Relaxed structures: CrSbS3

In CrSbS3, one S atom in 24 (next to 2 Cr and 1 Sb) was replaced by P or Br. All runs used one cell of 40 atoms, in which the atoms and the lattice relaxed.

CrSbS3 (Pnma), spin-polarized, relaxed in r2SCAN:
{"group": "Pnma", "cell": {"a": 8.883, "b": 3.644, "c": 12.896}, "sites": [["Cr", "4c", 0.155, 0.75, 0.045], ["S", "4c", 0.0001, 0.25, 0.1051], ["S", "4c", 0.1739, 0.75, 0.489], ["S", "4c", 0.2136, 0.25, 0.7108], ["Sb", "4c", 0.0319, 0.75, 0.6604]]}

CrSbS3 (Pnma), spin-polarized, relaxed in B3LYP:
{"group": "Pnma", "cell": {"a": 9.282, "b": 3.683, "c": 13.671}, "sites": [["Cr", "4c", 0.1459, 0.25, 0.0449], ["S", "4c", 0.0037, 0.25, 0.8995], ["S", "4c", 0.1826, 0.25, 0.4921], ["S", "4c", 0.2221, 0.75, 0.7055], ["Sb", "4c", 0.0542, 0.25, 0.652]]}

P substituting for S (next to 2 Cr and 1 Sb) in CrSbS3 (Pnma), 1 in 24, spin-polarized, relaxed in r2SCAN:
40
Lattice="0 -7.2915 0 8.8526 0 -0.0404 -0.0593 3.6457 12.8806" pbc="T T T"
S 2.84 -4.556 0.173
S 2.84 -0.913 0.173
Cr 7.437 -4.562 0.46
Cr 7.437 -0.907 0.46
S 8.823 -6.38 1.282
S 8.786 -2.734 1.255
Sb 4.61 -2.734 1.884
Sb 4.709 -6.38 2.169
S 6.3 -4.521 2.62
S 6.3 -0.947 2.62
S 1.848 -4.553 3.725
S 1.848 -0.916 3.725
Sb 0.241 -2.734 4.415
Sb 0.247 0.911 4.405
S 4.411 -2.734 5.089
S 4.415 0.911 5.053
Cr 3.043 -4.547 5.856
Cr 3.043 -0.921 5.856
S 7.308 -4.551 6.268
S 7.308 -0.917 6.268
S 1.536 -2.734 6.593
S 1.531 0.911 6.588
Cr 5.778 -2.734 7.004
Cr 5.8 0.911 6.991
S 4.433 -4.566 7.781
S 4.433 -0.902 7.781
Sb 8.57 -4.552 8.494
Sb 8.57 -0.916 8.494
S 6.947 -2.734 9.131
S 6.951 0.911 9.117
S 2.511 -2.734 10.215
S 2.54 0.911 10.185
Sb 4.149 -0.88 10.939
Sb 4.149 2.703 10.939
S 8.795 -0.913 11.446
S 8.795 2.736 11.446
Cr 1.297 -2.734 12.284
Cr 1.299 0.911 12.279
P 5.853 0.911 12.569
S 5.84 -2.734 12.688

P substituting for S (next to 2 Cr and 1 Sb) in CrSbS3 (Pnma), 1 in 24, spin-polarized, relaxed in PBEsol:
40
Lattice="0 -7.21 0 8.5612 0 -0.0292 -0.0426 3.605 12.5137" pbc="T T T"
S 2.788 -4.515 0.172
S 2.788 -0.892 0.172
Cr 7.163 -4.504 0.481
Cr 7.163 -0.904 0.481
S 8.52 -6.309 1.29
S 8.493 -2.704 1.267
Sb 4.364 -2.704 1.866
Sb 4.426 -6.309 2.134
S 6.08 -4.478 2.601
S 6.08 -0.93 2.601
S 1.786 -4.504 3.608
S 1.786 -0.904 3.608
Sb 0.1 -2.704 4.205
Sb 0.106 0.901 4.208
S 4.242 -2.704 4.942
S 4.24 0.901 4.929
Cr 2.902 -4.495 5.712
Cr 2.902 -0.913 5.712
S 7.094 -4.501 6.068
S 7.094 -0.907 6.068
S 1.452 -2.704 6.426
S 1.45 0.901 6.432
Cr 5.632 -2.704 6.798
Cr 5.654 0.901 6.794
S 4.311 -4.513 7.574
S 4.311 -0.894 7.574
Sb 8.446 -4.499 8.301
Sb 8.446 -0.909 8.301
S 6.753 -2.704 8.893
S 6.759 0.901 8.884
S 2.39 -2.704 9.883
S 2.454 0.901 9.866
Sb 4.14 -0.882 10.517
Sb 4.14 2.685 10.517
S -0.022 -0.895 11.182
S -0.022 2.697 11.182
Cr 1.295 -2.704 11.96
Cr 1.321 0.901 11.955
P 5.672 0.901 12.198
S 5.672 -2.704 12.328

Br substituting for S (next to 2 Cr and 1 Sb) in CrSbS3 (Pnma), 1 in 24, spin-polarized, relaxed in r2SCAN:
40
Lattice="0 -7.213 0 9.049 0 0.0333 0.0487 3.6065 13.0478" pbc="T T T"
S 2.928 -4.523 0.055
S 2.928 -0.887 0.055
Cr 7.746 -4.545 0.669
Cr 7.746 -0.865 0.669
S 0.081 -6.311 1.387
S 0.07 -2.705 1.369
Sb 4.915 -6.311 2.069
Sb 4.814 -2.705 2.704
S 6.564 -4.525 2.832
S 6.564 -0.885 2.832
S 2.069 -4.518 3.738
S 2.069 -0.891 3.738
Sb 0.42 -2.705 4.35
Sb 0.365 0.902 4.4
S 4.571 -2.705 5.212
S 4.568 0.902 5.191
Cr 3.138 -4.539 5.931
Cr 3.138 -0.871 5.931
S 7.461 -4.511 6.458
S 7.461 -0.898 6.458
S 1.614 -2.705 6.608
S 1.61 0.902 6.619
Cr 5.963 -2.705 7.189
Cr 5.915 0.902 7.158
S 4.502 -4.499 7.892
S 4.502 -0.911 7.892
Sb 8.7 -4.513 8.664
Sb 8.7 -0.897 8.664
S 7.074 -2.705 9.336
S 7.066 0.902 9.321
S 2.476 -2.705 10.211
S 2.51 0.902 10.229
Sb 4.125 -0.927 10.835
Sb 4.125 2.73 10.835
S 9.072 -0.907 11.727
S 9.072 2.71 11.727
Cr 1.443 -2.705 12.426
Cr 1.439 0.902 12.432
Br 6.172 0.902 12.838
S 6.257 -2.705 12.971

Br substituting for S (next to 2 Cr and 1 Sb) in CrSbS3 (Pnma), 1 in 24, spin-polarized, relaxed in PBEsol:
40
Lattice="0 -7.1434 0 8.675 0 0.0278 0.0402 3.5717 12.6403" pbc="T T T"
S 2.888 -4.491 0.081
S 2.888 -0.867 0.081
Cr 7.379 -4.513 0.646
Cr 7.379 -0.845 0.646
S 0.038 -2.679 1.348
S 0.063 -6.25 1.357
Sb 4.453 -6.25 1.959
Sb 4.475 -2.679 2.524
S 6.21 -4.497 2.718
S 6.21 -0.861 2.718
S 1.873 -4.476 3.652
S 1.873 -0.881 3.652
Sb 0.164 -2.679 4.207
Sb 0.135 0.893 4.267
S 4.335 0.893 5.008
S 4.332 -2.679 5.063
Cr 2.941 -4.488 5.765
Cr 2.941 -0.87 5.765
S 7.22 -4.472 6.236
S 7.22 -0.885 6.236
S 1.482 -2.679 6.458
S 1.494 0.893 6.47
Cr 5.783 -2.679 6.933
Cr 5.735 0.893 6.906
S 4.357 -4.456 7.636
S 4.357 -0.901 7.636
Sb 8.55 -4.474 8.5
Sb 8.55 -0.884 8.5
S 6.817 -2.679 9.043
S 6.797 0.893 9.028
S 2.389 -2.679 9.883
S 2.445 0.893 9.924
Sb 4.163 -0.939 10.368
Sb 4.163 2.725 10.368
S 0.064 -0.89 11.332
S 0.064 2.676 11.332
Cr 1.449 -2.679 12.057
Cr 1.457 0.893 12.078
Br 5.871 0.893 12.411
S 5.952 -2.679 12.512
